Relaxed structures: ScS

In ScS, one Sc atom in 27 was replaced by Y, In or Bi. All runs used one cell of 54 atoms, in which the atoms and the lattice relaxed.

ScS (Fm-3m), relaxed in r2SCAN:
{"group": "Fm-3m", "cell": {"a": 5.208}, "sites": [["S", "4b", 0, 0, 0.5], ["Sc", "4a", 0, 0, 0]]}

ScS (Fm-3m), relaxed in r2SCAN+D3(BJ)-ATM:
{"group": "Fm-3m", "cell": {"a": 5.185}, "sites": [["S", "4b", 0, 0, 0.5], ["Sc", "4a", 0, 0, 0]]}

ScS (Fm-3m), relaxed in HSE06:
{"group": "Fm-3m", "cell": {"a": 5.184}, "sites": [["S", "4b", 0, 0, 0.5], ["Sc", "4a", 0, 0, 0]]}

Y substituting for Sc in ScS (Fm-3m), 1 in 27, relaxed in r2SCAN:
{"group": "Fm-3m", "cell": {"a": 15.665}, "sites": [["S", "4b", 0, 0, 0.5], ["S", "24e", 0, 0, 0.1715], ["S", "32f", 0.1667, 0.1667, 0.1667], ["S", "48i", 0, 0.1666, 0.3334], ["Sc", "24e", 0, 0, 0.3355], ["Sc", "32f", 0.1668, 0.1668, 0.3332], ["Sc", "48h", 0, 0.167, 0.167], ["Y", "4a", 0, 0, 0]]}

Y substituting for Sc in ScS (Fm-3m), 1 in 27, relaxed in PBEsol:
{"group": "Fm-3m", "cell": {"a": 15.478}, "sites": [["S", "4b", 0, 0, 0.5], ["S", "24e", 0, 0, 0.1719], ["S", "32f", 0.1667, 0.1667, 0.1667], ["S", "48i", 0, 0.1667, 0.3333], ["Sc", "24e", 0, 0, 0.3359], ["Sc", "32f", 0.1667, 0.1667, 0.3333], ["Sc", "48h", 0, 0.1666, 0.1666], ["Y", "4a", 0, 0, 0]]}

Y substituting for Sc in ScS (Fm-3m), 1 in 27, relaxed in r2SCAN+D3(BJ)-ATM:
{"group": "Fm-3m", "cell": {"a": 15.597}, "sites": [["S", "4b", 0, 0, 0.5], ["S", "24e", 0, 0, 0.1715], ["S", "32f", 0.1667, 0.1667, 0.1667], ["S", "48i", 0, 0.1666, 0.3334], ["Sc", "24e", 0, 0, 0.3354], ["Sc", "32f", 0.1668, 0.1668, 0.3332], ["Sc", "48h", 0, 0.167, 0.167], ["Y", "4a", 0, 0, 0]]}

Y substituting for Sc in ScS (Fm-3m), 1 in 27, relaxed in HSE06:
{"group": "Fm-3m", "cell": {"a": 15.592}, "sites": [["S", "4b", 0, 0, 0.5], ["S", "24e", 0, 0, 0.1719], ["S", "32f", 0.1666, 0.1666, 0.1666], ["S", "48i", 0, 0.1667, 0.3333], ["Sc", "24e", 0, 0, 0.3362], ["Sc", "32f", 0.1671, 0.1671, 0.3329], ["Sc", "48h", 0, 0.1666, 0.1666], ["Y", "4a", 0, 0, 0]]}

In substituting for Sc in ScS (Fm-3m), 1 in 27, relaxed in r2SCAN:
{"group": "Fm-3m", "cell": {"a": 15.712}, "sites": [["In", "4a", 0, 0, 0], ["S", "4b", 0, 0, 0.5], ["S", "24e", 0, 0, 0.1752], ["S", "32f", 0.1661, 0.1661, 0.1661], ["S", "48i", 0, 0.1661, 0.3339], ["Sc", "24e", 0, 0, 0.3407], ["Sc", "32f", 0.1687, 0.1687, 0.3313], ["Sc", "48h", 0, 0.1682, 0.1682]]}

In substituting for Sc in ScS (Fm-3m), 1 in 27, relaxed in PBEsol:
{"group": "Fm-3m", "cell": {"a": 15.518}, "sites": [["In", "4a", 0, 0, 0], ["S", "4b", 0, 0, 0.5], ["S", "24e", 0, 0, 0.1737], ["S", "32f", 0.1662, 0.1662, 0.1662], ["S", "48i", 0, 0.1659, 0.3341], ["Sc", "24e", 0, 0, 0.3397], ["Sc", "32f", 0.1683, 0.1683, 0.3317], ["Sc", "48h", 0, 0.1687, 0.1687]]}

In substituting for Sc in ScS (Fm-3m), 1 in 27, relaxed in r2SCAN+D3(BJ)-ATM:
{"group": "Fm-3m", "cell": {"a": 15.639}, "sites": [["In", "4a", 0, 0, 0], ["S", "4b", 0, 0, 0.5], ["S", "24e", 0, 0, 0.1745], ["S", "32f", 0.1661, 0.1661, 0.1661], ["S", "48i", 0, 0.1661, 0.3339], ["Sc", "24e", 0, 0, 0.3402], ["Sc", "32f", 0.1686, 0.1686, 0.3314], ["Sc", "48h", 0, 0.1683, 0.1683]]}

In substituting for Sc in ScS (Fm-3m), 1 in 27, relaxed in HSE06:
{"group": "Fm-3m", "cell": {"a": 15.656}, "sites": [["In", "4a", 0, 0, 0], ["S", "4b", 0, 0, 0.5], ["S", "24e", 0, 0, 0.1779], ["S", "32f", 0.1656, 0.1656, 0.1656], ["S", "48i", 0, 0.1665, 0.3335], ["Sc", "24e", 0, 0, 0.3435], ["Sc", "32f", 0.17, 0.17, 0.33], ["Sc", "48h", 0, 0.1671, 0.1671]]}
